Relaxed structures: Ba2Ta2O7

One point defect at a time was put into Ba2Ta2O7: O vacancy (site 1 of 3); O vacancy (site 3 of 3); Ta vacancy. The perfect cell has 33 atoms. Its lattice was held, and the atoms relaxed.

A neutral O vacancy (site 1 of 3) in Ba2Ta2O7 (C2/m), 33-atom cell, relaxed in HSE06:
{"group": "C2/m", "cell": {"a": 14.85, "b": 10.592, "c": 8.666, "beta": 95.0}, "sites": [["Ba", "4g", 0, 0.3081, 0], ["Ba", "8j", 0.1774, 0.19, 0.6783], ["O", "4i", 0.0445, 0.5, 0.1977], ["O", "4i", 0.085, 0, 0.5332], ["O", "4i", 0.156, 0, 0.2208], ["O", "4i", 0.2077, 0, 0.8786], ["O", "8j", 0.0102, 0.1445, 0.766], ["O", "8j", 0.1564, 0.3599, 0.4467], ["O", "8j", 0.1749, 0.3607, 0.8917], ["Ta", "4i", 0.0402, 0, 0.3184], ["Ta", "4i", 0.088, 0.5, 0.4007], ["Ta", "4i", 0.2474, 0.5, 0.9188]]}

A neutral O vacancy (site 1 of 3) in Ba2Ta2O7 (C2/m), 33-atom cell, relaxed in PBEsol:
{"group": "C2/m", "cell": {"a": 14.737, "b": 10.523, "c": 8.567, "beta": 94.46}, "sites": [["Ba", "4g", 0, 0.3087, 0], ["Ba", "8j", 0.1783, 0.1902, 0.6791], ["O", "4i", 0.0442, 0.5, 0.1963], ["O", "4i", 0.0842, 0, 0.5383], ["O", "4i", 0.1565, 0, 0.2248], ["O", "4i", 0.2072, 0, 0.8769], ["O", "8j", 0.0114, 0.1459, 0.7689], ["O", "8j", 0.1569, 0.3581, 0.4471], ["O", "8j", 0.1732, 0.3594, 0.8939], ["Ta", "4i", 0.0374, 0, 0.3198], ["Ta", "4i", 0.0881, 0.5, 0.4014], ["Ta", "4i", 0.2469, 0.5, 0.9185]]}

A neutral O vacancy (site 1 of 3) in Ba2Ta2O7 (C2/m), 33-atom cell, relaxed in r2SCAN:
{"group": "C2/m", "cell": {"a": 14.781, "b": 10.563, "c": 8.697, "beta": 95.5}, "sites": [["Ba", "4g", 0, 0.3065, 0], ["Ba", "8j", 0.1784, 0.1912, 0.6788], ["O", "4i", 0.0433, 0.5, 0.197], ["O", "4i", 0.0858, 0, 0.5342], ["O", "4i", 0.1573, 0, 0.222], ["O", "4i", 0.2055, 0, 0.8782], ["O", "8j", 0.01, 0.1454, 0.7642], ["O", "8j", 0.1565, 0.3592, 0.4457], ["O", "8j", 0.1739, 0.36, 0.8952], ["Ta", "4i", 0.0413, 0, 0.3196], ["Ta", "4i", 0.0872, 0.5, 0.4002], ["Ta", "4i", 0.2474, 0.5, 0.92]]}

A neutral O vacancy (site 3 of 3) in Ba2Ta2O7 (C2/m), 33-atom cell, relaxed in HSE06:
32
Lattice="-6.7975 0 -5.3749 -5.0953 -5.296 5.4006 -5.0953 5.296 5.4006" pbc="T T T"
Ta -6.064 -0.22 -2.977
O -7.981 -0.127 -2.783
Ta -9.802 -0.067 -2.04
O -4.903 0.067 -1.606
O -9.698 -1.622 -1.054
O -9.652 1.5 -1.105
Ba -7.707 -3.192 -0.215
Ba -7.951 3.299 0.042
Ba -11.901 2.086 0.131
Ba -11.902 -2.155 0.279
O -10.459 4.021 1.115
O -6.227 -1.545 1.171
O -6.275 1.526 1.253
O -10.888 -0.022 1.603
O -3.966 -0.018 1.669
Ta -6.176 -0.034 2.2
O -8.026 -0.076 2.898
Ta -9.949 -0.028 3.17
O -13.557 0.004 3.753
O -5.189 -0.068 3.866
O -10.522 -1.466 4.145
O -10.421 1.472 4.111
O -6.736 3.82 4.062
O -6.721 -3.778 4.196
Ba -9.083 -3.249 5.31
Ba -9.009 3.299 5.269
O -7.445 -1.458 6.599
O -7.42 1.539 6.634
O -12.371 0.119 6.953
Ta -7.775 0.032 7.609
O -9.605 0.054 8.119
Ta -11.462 0.062 8.54

A neutral O vacancy (site 3 of 3) in Ba2Ta2O7 (C2/m), 33-atom cell, relaxed in PBEsol:
32
Lattice="-6.6953 0 -5.344 -5.0305 -5.2615 5.3842 -5.0305 5.2615 5.3842" pbc="T T T"
Ta -5.932 -0.21 -2.966
O -7.842 -0.115 -2.768
Ta -9.664 -0.061 -2.01
O -4.756 0.07 -1.6
O -9.503 1.509 -1.072
O -9.546 -1.621 -1.025
Ba -7.622 -3.187 -0.181
Ba -7.826 3.274 0.041
Ba -11.733 2.082 0.147
Ba -11.727 -2.15 0.287
O -10.273 4.005 1.095
O -6.152 -1.551 1.164
O -6.203 1.529 1.236
O -10.787 -0.017 1.588
O -3.922 -0.01 1.652
Ta -6.091 -0.033 2.194
O -7.936 -0.081 2.904
Ta -9.856 -0.032 3.169
O -13.314 -0.002 3.748
O -5.109 -0.065 3.874
O -10.427 -1.48 4.141
O -10.319 1.472 4.119
O -6.654 3.769 4.069
O -6.643 -3.736 4.2
Ba -8.963 -3.216 5.311
Ba -8.9 3.27 5.266
O -7.34 -1.463 6.559
O -7.324 1.55 6.607
O -12.233 0.111 6.932
Ta -7.654 0.031 7.581
O -9.475 0.049 8.117
Ta -11.332 0.057 8.53

A neutral O vacancy (site 3 of 3) in Ba2Ta2O7 (C2/m), 33-atom cell, relaxed in r2SCAN:
32
Lattice="-6.8432 0 -5.3673 -5.0969 -5.2816 5.3517 -5.0969 5.2816 5.3517" pbc="T T T"
Ta -6.082 -0.218 -2.975
O -8.008 -0.121 -2.812
Ta -9.837 -0.066 -2.082
O -4.918 0.069 -1.601
O -9.745 -1.628 -1.1
O -9.696 1.507 -1.147
Ba -7.751 -3.172 -0.236
Ba -7.975 3.268 0.013
Ba -11.947 2.103 0.088
Ba -11.946 -2.163 0.243
O -10.461 4.027 1.058
O -6.241 -1.563 1.168
O -6.298 1.519 1.241
O -10.912 -0.012 1.524
O -3.971 -0.013 1.634
Ta -6.207 -0.045 2.195
O -8.064 -0.094 2.878
Ta -9.997 -0.035 3.109
O -13.581 0.001 3.683
O -5.203 -0.07 3.844
O -6.75 3.803 4.015
O -10.597 -1.479 4.065
O -10.474 1.465 4.051
O -6.743 -3.757 4.153
Ba -9.03 3.274 5.208
Ba -9.102 -3.219 5.256
O -7.45 -1.451 6.525
O -7.423 1.55 6.573
O -12.387 0.119 6.859
Ta -7.777 0.037 7.545
O -9.611 0.062 8.055
Ta -11.477 0.066 8.448

A neutral Ta vacancy in Ba2Ta2O7 (C2/m), 33-atom cell, spin-polarized, relaxed in HSE06:
32
Lattice="-6.7975 0 -5.3749 -5.0953 -5.296 5.4006 -5.0953 5.296 5.4006" pbc="T T T"
O -5.213 0 -3.686
O -8.127 0 -2.844
Ta -9.695 0 -2.019
O -9.706 -1.583 -1.012
O -9.706 1.583 -1.012
Ba -7.801 -3.19 -0.056
Ba -7.801 3.19 -0.056
Ba -11.887 -2.117 0.252
Ba -11.887 2.117 0.252
O -10.196 -4.192 1.005
O -10.196 4.192 1.005
O -6.242 -1.56 1.263
O -6.242 1.56 1.263
O -11.007 0 1.696
O -4.094 0 1.797
Ta -6.213 0 2.26
O -8.142 0 2.803
Ta -10.002 0 3.223
O -13.443 0 3.832
O -5.504 0 4.006
O -6.842 -3.811 4.221
O -10.427 -1.506 4.199
O -10.427 1.506 4.199
O -6.842 3.811 4.221
Ba -8.987 -3.153 5.591
Ba -8.987 3.153 5.591
O -7.439 -1.495 6.762
O -7.439 1.495 6.762
O -12.323 0 7.049
Ta -7.752 0 7.77
O -9.578 0 8.328
Ta -11.47 0 8.655

A neutral Ta vacancy in Ba2Ta2O7 (C2/m), 33-atom cell, spin-polarized, relaxed in PBEsol:
32
Lattice="-6.6953 0 -5.344 -5.0305 -5.2615 5.3842 -5.0305 5.2615 5.3842" pbc="T T T"
O -5.155 0 -3.665
O -7.989 0 -2.84
Ta -9.56 0 -1.999
O -9.551 -1.589 -0.992
O -9.551 1.589 -0.992
Ba -7.697 -3.175 -0.036
Ba -7.697 3.175 -0.036
Ba -11.713 -2.114 0.254
Ba -11.713 2.114 0.254
O -10.05 -4.14 0.996
O -10.05 4.14 0.996
O -6.168 -1.568 1.272
O -6.168 1.568 1.272
O -10.897 0 1.683
O -4.039 0 1.764
Ta -6.132 0 2.266
O -8.048 0 2.834
Ta -9.912 0 3.234
O -13.186 0 3.831
O -5.384 0 4.005
O -6.763 -3.769 4.214
O -10.326 -1.516 4.21
O -10.326 1.516 4.21
O -6.763 3.769 4.214
Ba -8.874 -3.132 5.585
Ba -8.874 3.132 5.585
O -7.322 -1.502 6.729
O -7.322 1.502 6.729
O -12.18 0 7.021
Ta -7.615 0 7.743
O -9.43 0 8.325
Ta -11.322 0 8.633

A neutral Ta vacancy in Ba2Ta2O7 (C2/m), 33-atom cell, spin-polarized, relaxed in r2SCAN:
32
Lattice="-6.8432 0 -5.3673 -5.0969 -5.2816 5.3517 -5.0969 5.2816 5.3517" pbc="T T T"
O -5.188 0 -3.605
O -8.167 0 -2.932
Ta -9.731 0 -2.076
O -9.748 -1.585 -1.068
O -9.748 1.585 -1.068
Ba -7.835 -3.165 -0.079
Ba -7.835 3.165 -0.079
Ba -11.933 -2.145 0.214
Ba -11.933 2.145 0.214
O -10.202 -4.161 1.019
O -10.202 4.161 1.019
O -6.263 -1.568 1.257
O -6.263 1.568 1.257
O -11.053 0 1.618
O -4.118 0 1.769
Ta -6.249 0 2.251
O -8.189 0 2.761
Ta -10.058 0 3.156
O -13.469 0 3.768
O -5.545 0 3.995
O -10.49 -1.512 4.127
O -10.49 1.512 4.127
O -6.859 -3.792 4.157
O -6.859 3.792 4.157
Ba -9.011 -3.135 5.519
Ba -9.011 3.135 5.519
O -7.435 -1.499 6.695
O -7.435 1.499 6.695
O -12.326 0 6.933
Ta -7.746 0 7.705
O -9.575 0 8.266
Ta -11.478 0 8.547
